Relaxed structures: NaNO3

Biaxial strain was applied to NaNO3 in the (0001) plane. Positive strain is tensile. The atoms and the rest of the lattice relaxed, so that the only stress is the imposed one.

NaNO3 (R-3c), relaxed in RPBE (GPAW):
{"group": "R-3c", "cell": {"a": 5.261, "c": 18.001}, "sites": [["N", "6a", 0, 0, 0.25], ["Na", "6b", 0, 0, 0], ["O", "18e", 0, 0.2412, 0.75]]}

NaNO3 (R-3c), relaxed in PBE+D3 (SIESTA):
{"group": "R-3c", "cell": {"a": 5.142, "c": 16.469}, "sites": [["N", "6a", 0, 0, 0.25], ["Na", "6b", 0, 0, 0], ["O", "18e", 0, 0.2492, 0.25]]}

NaNO3 (R-3c), -1% biaxial strain in the (0001) plane, relaxed in PBE (VASP):
{"group": "R-3c", "cell": {"a": 5.111, "c": 17.23}, "sites": [["N", "6a", 0, 0, 0.25], ["Na", "6b", 0, 0, 0], ["O", "18e", 0, 0.248, 0.25]]}

NaNO3 (R-3c), -1% biaxial strain in the (0001) plane, relaxed in PBE+D3 (SIESTA):
{"group": "R-3c", "cell": {"a": 5.091, "c": 16.68}, "sites": [["N", "6a", 0, 0, 0.25], ["Na", "6b", 0, 0, 0], ["O", "18e", 0, 0.2516, 0.25]]}

NaNO3 (R-3c), -2% biaxial strain in the (0001) plane, relaxed in PBE (VASP):
{"group": "R-3c", "cell": {"a": 5.06, "c": 17.434}, "sites": [["N", "6a", 0, 0, 0.25], ["Na", "6b", 0, 0, 0], ["O", "18e", 0, 0.2504, 0.25]]}

NaNO3 (R-3c), -2% biaxial strain in the (0001) plane, relaxed in PBE+D3 (SIESTA):
{"group": "R-3c", "cell": {"a": 5.039, "c": 16.919}, "sites": [["N", "6a", 0, 0, 0.25], ["Na", "6b", 0, 0, 0], ["O", "18e", 0, 0.2541, 0.75]]}

NaNO3 (R-3c), -3% biaxial strain in the (0001) plane, relaxed in PBE (VASP):
{"group": "R-3c", "cell": {"a": 5.008, "c": 17.618}, "sites": [["N", "6a", 0, 0, 0.25], ["Na", "6b", 0, 0, 0], ["O", "18e", 0, 0.2529, 0.25]]}

NaNO3 (R-3c), -3% biaxial strain in the (0001) plane, relaxed in RPBE (GPAW):
{"group": "R-3c", "cell": {"a": 5.103, "c": 18.493}, "sites": [["N", "6a", 0, 0, 0.25], ["Na", "6b", 0, 0, 0], ["O", "18e", 0, 0.2484, 0.75]]}

NaNO3 (R-3c), -3% biaxial strain in the (0001) plane, relaxed in r2SCAN (VASP):
{"group": "R-3c", "cell": {"a": 4.911, "c": 16.89}, "sites": [["N", "6a", 0, 0, 0.25], ["Na", "6b", 0, 0, 0], ["O", "18e", 0, 0.256, 0.75]]}

NaNO3 (R-3c), -3% biaxial strain in the (0001) plane, relaxed in PBE+D3 (SIESTA):
{"group": "R-3c", "cell": {"a": 4.988, "c": 17.163}, "sites": [["N", "6a", 0, 0, 0.25], ["Na", "6b", 0, 0, 0], ["O", "18e", 0, 0.2566, 0.75]]}

NaNO3 (R-3c), -3% biaxial strain in the (0001) plane, other dimensions held, relaxed in PBE (VASP):
{"group": "R-3c", "cell": {"a": 5.008, "c": 17.039}, "sites": [["N", "6a", 0, 0, 0.25], ["Na", "6b", 0, 0, 0], ["O", "18e", 0, 0.2527, 0.25]]}

NaNO3 (R-3c), -3% biaxial strain in the (0001) plane, other dimensions held, relaxed in PBE+D3 (SIESTA):
{"group": "R-3c", "cell": {"a": 4.988, "c": 16.469}, "sites": [["N", "6a", 0, 0, 0.25], ["Na", "6b", 0, 0, 0], ["O", "18e", 0, 0.2562, 0.75]]}
